Relaxed structures: Co7Pd3

The amount of Fe in Co7Pd3 was varied, by putting it in place of one Co atom (site 3 of 4) in cells of 30 and 10 atoms. In each cell the atoms and the lattice relaxed.

Co7Pd3 (P-6m2), spin-polarized, relaxed in PBEsol:
{"group": "P-6m2", "cell": {"a": 2.584, "c": 20.522}, "sites": [["Co", "1d", "1/3", "2/3", 0.5], ["Co", "2g", 0, 0, 0.4058], ["Co", "2h", "1/3", "2/3", 0.104], ["Co", "2h", "1/3", "2/3", 0.3135], ["Pd", "1a", 0, 0, 0], ["Pd", "2g", 0, 0, 0.2085]]}

Co7Pd3 (P-6m2), spin-polarized, relaxed in r2SCAN+rVV10:
{"group": "P-6m2", "cell": {"a": 2.591, "c": 20.693}, "sites": [["Co", "1d", "1/3", "2/3", 0.5], ["Co", "2g", 0, 0, 0.4055], ["Co", "2h", "1/3", "2/3", 0.1042], ["Co", "2h", "1/3", "2/3", 0.3136], ["Pd", "1a", 0, 0, 0], ["Pd", "2g", 0, 0, 0.209]]}

Co7Pd3 (P-6m2), spin-polarized, relaxed in HSE06:
{"group": "P-6m2", "cell": {"a": 2.671, "c": 21.208}, "sites": [["Co", "1d", "1/3", "2/3", 0.5], ["Co", "2g", 0, 0, 0.3997], ["Co", "2h", "1/3", "2/3", 0.1031], ["Co", "2h", "1/3", "2/3", 0.3099], ["Pd", "1a", 0, 0, 0], ["Pd", "2g", 0, 0, 0.2066]]}

Fe substituting for Co (site 3 of 4) in Co7Pd3 (P-6m2), 4.76% Fe, spin-polarized, relaxed in r2SCAN:
{"group": "P31m", "cell": {"a": 4.517, "c": 20.757}, "sites": [["Co", "1a", 0, 0, 0.3142], ["Co", "1a", 0, 0, 0.5003], ["Co", "1a", 0, 0, 0.6859], ["Co", "1a", 0, 0, 0.8954], ["Co", "2b", "1/3", "2/3", 0.1046], ["Co", "2b", "1/3", "2/3", 0.3147], ["Co", "2b", "1/3", "2/3", 0.5003], ["Co", "2b", "1/3", "2/3", 0.6859], ["Co", "2b", "1/3", "2/3", 0.8948], ["Co", "3c", 0, 0.3331, 0.4058], ["Co", "3c", 0, 0.3333, 0.5943], ["Fe", "1a", 0, 0, 0.1045], ["Pd", "3c", 0, 0.3332, 0.7905], ["Pd", "3c", 0, 0.3347, 0.9996], ["Pd", "3c", 0, 0.3349, 0.2096]]}

Fe substituting for Co (site 3 of 4) in Co7Pd3 (P-6m2), 4.76% Fe, spin-polarized, relaxed in PBEsol:
{"group": "P31m", "cell": {"a": 4.477, "c": 20.56}, "sites": [["Co", "1a", 0, 0, 0.3136], ["Co", "1a", 0, 0, 0.5001], ["Co", "1a", 0, 0, 0.6864], ["Co", "1a", 0, 0, 0.8958], ["Co", "2b", "1/3", "2/3", 0.104], ["Co", "2b", "1/3", "2/3", 0.314], ["Co", "2b", "1/3", "2/3", 0.5001], ["Co", "2b", "1/3", "2/3", 0.6865], ["Co", "2b", "1/3", "2/3", 0.8954], ["Co", "3c", 0, 0.3333, 0.406], ["Co", "3c", 0, 0.3334, 0.5943], ["Fe", "1a", 0, 0, 0.1042], ["Pd", "3c", 0, 0.3332, 0.7913], ["Pd", "3c", 0, 0.334, 0.9997], ["Pd", "3c", 0, 0.3343, 0.2088]]}

Fe substituting for Co (site 3 of 4) in Co7Pd3 (P-6m2), 4.76% Fe, spin-polarized, relaxed in r2SCAN+rVV10:
{"group": "P31m", "cell": {"a": 4.5, "c": 20.676}, "sites": [["Co", "1a", 0, 0, 0.3139], ["Co", "1a", 0, 0, 0.5004], ["Co", "1a", 0, 0, 0.6862], ["Co", "1a", 0, 0, 0.8954], ["Co", "2b", "1/3", "2/3", 0.1044], ["Co", "2b", "1/3", "2/3", 0.3144], ["Co", "2b", "1/3", "2/3", 0.5004], ["Co", "2b", "1/3", "2/3", 0.6862], ["Co", "2b", "1/3", "2/3", 0.895], ["Co", "3c", 0, 0.3331, 0.4057], ["Co", "3c", 0, 0.3333, 0.5943], ["Fe", "1a", 0, 0, 0.1043], ["Pd", "3c", 0, 0.3333, 0.7907], ["Pd", "3c", 0, 0.3346, 0.9995], ["Pd", "3c", 0, 0.3348, 0.2093]]}

Fe substituting for Co (site 3 of 4) in Co7Pd3 (P-6m2), 14.3% Fe, spin-polarized, relaxed in r2SCAN:
10
Lattice="2.6083 0 0 -1.3041 2.2589 0 0 0 20.8608" pbc="T T T"
Pd 0 0 0.006
Co 0 1.506 2.214
Pd 0 0 4.398
Co 0 1.506 6.57
Co 0 0 8.471
Co 0 1.506 10.415
Co 0 0 12.386
Co 0 1.506 14.273
Pd 0 0 16.468
Fe 0 1.506 18.672

Fe substituting for Co (site 3 of 4) in Co7Pd3 (P-6m2), 14.3% Fe, spin-polarized, relaxed in PBEsol:
10
Lattice="2.5898 0 0 -1.2949 2.2428 0 0 0 20.5827" pbc="T T T"
Pd 0 0 0.025
Co 0 1.495 2.171
Pd 0 0 4.308
Co 0 1.495 6.459
Co 0 0 8.352
Co 0 1.495 10.282
Co 0 0 12.214
Co 0 1.495 14.102
Pd 0 0 16.269
Fe 0 1.495 18.44

Fe substituting for Co (site 3 of 4) in Co7Pd3 (P-6m2), 14.3% Fe, spin-polarized, relaxed in r2SCAN+rVV10:
10
Lattice="2.5993 0 0 -1.2996 2.2511 0 0 0 20.7716" pbc="T T T"
Pd 0 0 0.011
Co 0 1.501 2.202
Pd 0 0 4.373
Co 0 1.501 6.534
Co 0 0 8.432
Co 0 1.501 10.371
Co 0 0 12.334
Co 0 1.501 14.219
Pd 0 0 16.402
Fe 0 1.501 18.595
